Relaxed structures: SnGeSi4

One point defect at a time was put into SnGeSi4: Si vacancy (next to 2 Ge and 2 Si); Ge-on-Si antisite (next to 2 Ge and 2 Si); Ge-on-Sn antisite. The perfect cell has 30 atoms. Its lattice was held, and the atoms relaxed.

SnGeSi4 (I-4m2), relaxed in r2SCAN+SOC:
{"group": "I-4m2", "cell": {"a": 3.996, "c": 17.062}, "sites": [["Ge", "2d", 0, 0.5, 0.75], ["Si", "4e", 0, 0, 0.1694], ["Si", "4f", 0, 0.5, 0.0933], ["Sn", "2b", 0, 0, 0.5]]}

A neutral Si vacancy (next to 2 Ge and 2 Si) in SnGeSi4 (I-4m2), 30-atom cell, relaxed in r2SCAN:
29
Lattice="-7.9935 3.9968 0 3.9968 7.9935 0 1.9984 -5.9952 -8.5317" pbc="T T T"
Sn 0 -3.997 -8.502
Si 2.039 -3.953 -6.954
Si -1.995 0.01 -6.96
Si -2.002 3.987 -6.96
Si 1.957 3.953 -6.954
Si 1.998 0 -6.824
Si -2.023 -2.024 -5.666
Si -1.974 6.021 -5.666
Si -1.998 1.998 -5.642
Si 1.943 -2.042 -5.53
Si 2.053 2.042 -5.53
Ge 0 5.995 -4.289
Ge -3.985 1.991 -4.24
Ge -0.012 2.006 -4.24
Ge -0.123 -2.107 -4.111
Ge -3.874 6.104 -4.111
Si -0.023 -0.014 -2.862
Si -3.974 4.011 -2.862
Si -0.005 4.02 -2.862
Si 0.005 7.97 -2.862
Si 2.141 4.107 -1.863
Si -2.141 7.884 -1.863
Si -5.995 3.997 -1.595
Si -1.99 4.009 -1.547
Si 1.99 7.981 -1.547
Sn -5.952 6.113 -0.118
Sn -2.041 9.874 -0.118
Sn 1.959 5.913 -0.004
Sn -1.959 6.077 -0.004

A neutral Si vacancy (next to 2 Ge and 2 Si) in SnGeSi4 (I-4m2), 30-atom cell, relaxed in PBEsol:
29
Lattice="-7.9784 3.9892 0 3.9892 7.9784 0 1.9946 -5.9838 -8.5069" pbc="T T T"
Sn 0 -3.989 -8.474
Si 2.026 -3.957 -6.89
Si -1.962 -0.016 -6.91
Si 1.995 0 -6.885
Si -2.027 4.006 -6.91
Si 1.963 3.957 -6.89
Si -1.959 -2.032 -5.577
Si -1.995 1.995 -5.633
Si -2.03 6.021 -5.577
Si 1.92 -2.001 -5.544
Si 2.07 2.001 -5.544
Ge -3.989 2.01 -4.249
Ge 0 1.979 -4.249
Ge 0 5.984 -4.249
Ge -0.025 -2.246 -3.971
Ge -3.964 6.235 -3.971
Si -0.019 -0.043 -2.873
Si -3.971 4.032 -2.873
Si 0.072 3.979 -2.847
Si -0.072 7.989 -2.847
Si 2.322 3.973 -1.97
Si -2.322 7.995 -1.97
Si -5.984 3.989 -1.58
Si -1.959 4.006 -1.574
Si 1.959 7.962 -1.574
Sn 1.989 5.83 -0.09
Sn -5.947 6.092 -0.075
Sn -1.989 6.137 -0.09
Sn -2.032 9.865 -0.075

A neutral Si vacancy (next to 2 Ge and 2 Si) in SnGeSi4 (I-4m2), 30-atom cell, relaxed in r2SCAN+SOC:
29
Lattice="-7.9923 3.9961 0 3.9961 7.9923 0 1.9981 -5.9942 -8.531" pbc="T T T"
Sn 0 -3.996 -8.502
Si 2.039 -3.953 -6.953
Si -1.995 0.009 -6.96
Si -2.001 3.987 -6.96
Si 1.957 3.953 -6.953
Si 1.998 0 -6.824
Si -2.022 -2.023 -5.666
Si -1.974 6.019 -5.666
Si -1.998 1.998 -5.642
Si 1.943 -2.042 -5.53
Si 2.053 2.042 -5.53
Ge 0 5.994 -4.288
Ge -3.984 1.991 -4.24
Ge -0.012 2.006 -4.24
Ge -0.122 -2.107 -4.111
Ge -3.874 6.103 -4.111
Si -0.023 -0.014 -2.862
Si -3.973 4.01 -2.862
Si -0.005 4.019 -2.862
Si 0.005 7.969 -2.862
Si 2.141 4.106 -1.861
Si -2.141 7.883 -1.861
Si -5.994 3.996 -1.594
Si -1.99 4.009 -1.547
Si 1.99 7.98 -1.547
Sn -5.952 6.111 -0.118
Sn -2.04 9.873 -0.118
Sn 1.959 5.913 -0.004
Sn -1.959 6.075 -0.004

A neutral Ge-on-Si antisite (next to 2 Ge and 2 Si) in SnGeSi4 (I-4m2), 30-atom cell, relaxed in r2SCAN:
30
Lattice="-7.9935 3.9968 0 3.9968 7.9935 0 1.9984 -5.9952 -8.5317" pbc="T T T"
Sn -4.005 -0.003 -8.527
Sn 0.002 -0.008 -8.528
Sn 3.995 0.008 -8.528
Sn 0.008 4 -8.527
Si 1.993 -4.001 -6.935
Si -2.002 0.005 -6.943
Si 1.998 0 -6.939
Si -1.995 3.992 -6.943
Si 2.004 4.001 -6.935
Si -2 -1.991 -5.645
Si 2.004 -1.997 -5.644
Si -1.998 1.998 -5.64
Si 1.992 1.997 -5.644
Si -1.996 5.988 -5.645
Ge 0.002 -1.964 -4.287
Ge -3.996 1.991 -4.265
Ge -0.001 2.006 -4.265
Ge -3.999 5.961 -4.287
Ge 0 5.995 -4.267
Si 0.005 0.011 -2.892
Si -4.002 3.986 -2.892
Si -0.012 4.001 -2.891
Ge -3.997 7.994 -2.889
Si 0.012 7.989 -2.891
Si -5.995 3.997 -1.592
Si -2.007 3.996 -1.595
Si 1.963 3.999 -1.571
Si -1.963 7.992 -1.571
Si 2.007 7.994 -1.595
Sn -1.998 1.998 -0.002

A neutral Ge-on-Si antisite (next to 2 Ge and 2 Si) in SnGeSi4 (I-4m2), 30-atom cell, relaxed in PBEsol:
30
Lattice="-7.9784 3.9892 0 3.9892 7.9784 0 1.9946 -5.9838 -8.5069" pbc="T T T"
Sn -3.998 -0.003 -8.502
Sn 0.002 -0.009 -8.502
Sn 3.987 0.009 -8.502
Sn 0.009 3.992 -8.502
Si 1.988 -3.994 -6.914
Si -1.999 0.006 -6.923
Si 1.995 0 -6.917
Si -1.99 3.984 -6.923
Si 2.001 3.994 -6.914
Si -1.997 -1.986 -5.63
Si 2.001 -1.994 -5.629
Si -1.995 1.995 -5.624
Si 1.988 1.994 -5.629
Si -1.992 5.975 -5.63
Ge 0.002 -1.959 -4.276
Ge -3.988 1.986 -4.252
Ge -0.001 2.003 -4.252
Ge -3.991 5.948 -4.276
Ge 0 5.984 -4.255
Si 0.006 0.012 -2.883
Si -3.995 3.977 -2.883
Si -0.013 3.994 -2.882
Ge -3.989 7.978 -2.881
Si 0.013 7.973 -2.882
Si -5.984 3.989 -1.587
Si -2.005 3.989 -1.591
Si 1.957 3.992 -1.566
Si -1.957 7.976 -1.566
Si 2.005 7.979 -1.591
Sn -1.995 1.995 -0.003

A neutral Ge-on-Si antisite (next to 2 Ge and 2 Si) in SnGeSi4 (I-4m2), 30-atom cell, relaxed in r2SCAN+SOC:
30
Lattice="-7.9923 3.9961 0 3.9961 7.9923 0 1.9981 -5.9942 -8.531" pbc="T T T"
Sn -4.005 -0.003 -8.526
Sn 0.002 -0.008 -8.527
Sn 3.994 0.008 -8.527
Sn 0.008 3.999 -8.526
Si 1.993 -4.001 -6.935
Si -2.002 0.005 -6.943
Si 1.998 0 -6.938
Si -1.994 3.991 -6.943
Si 2.003 4.001 -6.935
Si -2 -1.99 -5.645
Si 2.004 -1.997 -5.644
Si -1.998 1.998 -5.639
Si 1.992 1.997 -5.644
Si -1.996 5.987 -5.645
Ge 0.002 -1.964 -4.286
Ge -3.995 1.99 -4.264
Ge -0.001 2.006 -4.264
Ge -3.998 5.96 -4.286
Ge 0 5.994 -4.266
Si 0.005 0.011 -2.892
Si -4.001 3.985 -2.892
Si -0.012 4 -2.891
Ge -3.996 7.992 -2.889
Si 0.012 7.988 -2.891
Si -5.994 3.996 -1.591
Si -2.007 3.996 -1.594
Si 1.963 3.998 -1.57
Si -1.963 7.99 -1.57
Si 2.007 7.993 -1.594
Sn -1.998 1.998 -0.002

A neutral Ge-on-Sn antisite in SnGeSi4 (I-4m2), 30-atom cell, relaxed in r2SCAN:
{"group": "I-4", "cell": {"a": 8.937, "c": 17.063}, "sites": [["Ge", "2a", 0, 0, 0], ["Ge", "2d", 0, 0.5, 0.75], ["Ge", "8g", 0.1023, 0.2009, 0.2508], ["Si", "4e", 0, 0, 0.3303], ["Si", "4f", 0, 0.5, 0.093], ["Si", "8g", 0.0952, 0.189, 0.9116], ["Si", "8g", 0.0973, 0.7023, 0.1682], ["Si", "8g", 0.0977, 0.2012, 0.5936], ["Si", "8g", 0.0985, 0.702, 0.8317], ["Sn", "8g", 0.1039, 0.7, 0.4999]]}

A neutral Ge-on-Sn antisite in SnGeSi4 (I-4m2), 30-atom cell, relaxed in PBEsol:
{"group": "I-4", "cell": {"a": 8.92, "c": 17.014}, "sites": [["Ge", "2a", 0, 0, 0], ["Ge", "2d", 0, 0.5, 0.75], ["Ge", "8g", 0.1024, 0.201, 0.2508], ["Si", "4e", 0, 0, 0.3303], ["Si", "4f", 0, 0.5, 0.0929], ["Si", "8g", 0.0952, 0.1888, 0.9115], ["Si", "8g", 0.0973, 0.7023, 0.1681], ["Si", "8g", 0.0976, 0.2013, 0.5937], ["Si", "8g", 0.0982, 0.7021, 0.8318], ["Sn", "8g", 0.1041, 0.7001, 0.5]]}

A neutral Ge-on-Sn antisite in SnGeSi4 (I-4m2), 30-atom cell, relaxed in r2SCAN+SOC:
{"group": "I-4", "cell": {"a": 8.936, "c": 17.062}, "sites": [["Ge", "2a", 0, 0, 0], ["Ge", "2d", 0, 0.5, 0.75], ["Ge", "8g", 0.1023, 0.2009, 0.2508], ["Si", "4e", 0, 0, 0.3303], ["Si", "4f", 0, 0.5, 0.0929], ["Si", "8g", 0.0952, 0.189, 0.9116], ["Si", "8g", 0.0973, 0.7023, 0.1682], ["Si", "8g", 0.0977, 0.2012, 0.5936], ["Si", "8g", 0.0985, 0.702, 0.8317], ["Sn", "8g", 0.1039, 0.7, 0.4999]]}
